Relaxed structures: CoNi3Si4

Biaxial strain was applied to CoNi3Si4 in the (0001) plane. Positive strain is tensile. Indices refer to the conventional cell of the ordered crystal (R3). On the cubic axes of the simpler crystal in which Co and Ni aren't told apart, (0001) is of the type {111}. The atoms and the rest of the lattice relaxed, so that the only stress is the imposed one.

CoNi3Si4 (R3), -2% biaxial strain in the (0001) plane, relaxed in PBE:
{"group": "R3", "cell": {"a": 6.234, "c": 7.876}, "sites": [["Co", "3a", 0, 0, 0.1487], ["Ni", "9b", 0.0327, 0.7701, 0.6166], ["Si", "3a", 0, 0, 0.8498], ["Si", "9b", 0.1047, 0.3976, 0.0506]]}

CoNi3Si4 (R3), -1% biaxial strain in the (0001) plane, relaxed in PBE:
{"group": "R3", "cell": {"a": 6.297, "c": 7.801}, "sites": [["Co", "3a", 0, 0, 0.1488], ["Ni", "9b", 0.0325, 0.7693, 0.617], ["Si", "3a", 0, 0, 0.8494], ["Si", "9b", 0.1041, 0.397, 0.0502]]}

CoNi3Si4 (R3), +1% biaxial strain in the (0001) plane, relaxed in PBE:
{"group": "R3", "cell": {"a": 6.425, "c": 7.657}, "sites": [["Co", "3a", 0, 0, 0.8506], ["Ni", "9b", 0.1005, 0.6989, 0.0488], ["Si", "3a", 0, 0, 0.1521], ["Si", "9b", 0.0401, 0.271, 0.6169]]}

CoNi3Si4 (R3), +2% biaxial strain in the (0001) plane, relaxed in PBE:
{"group": "R3", "cell": {"a": 6.488, "c": 7.59}, "sites": [["Co", "3a", 0, 0, 0.8503], ["Ni", "9b", 0.0992, 0.6991, 0.0485], ["Si", "3a", 0, 0, 0.1532], ["Si", "9b", 0.04, 0.2717, 0.617]]}

CoNi3Si4 (R3), +2% biaxial strain in the (0001) plane, other dimensions held, relaxed in PBE:
{"group": "R3", "cell": {"a": 6.488, "c": 7.728}, "sites": [["Co", "3a", 0, 0, 0.8515], ["Ni", "9b", 0.1001, 0.6979, 0.0485], ["Si", "3a", 0, 0, 0.1523], ["Si", "9b", 0.0406, 0.2712, 0.6169]]}
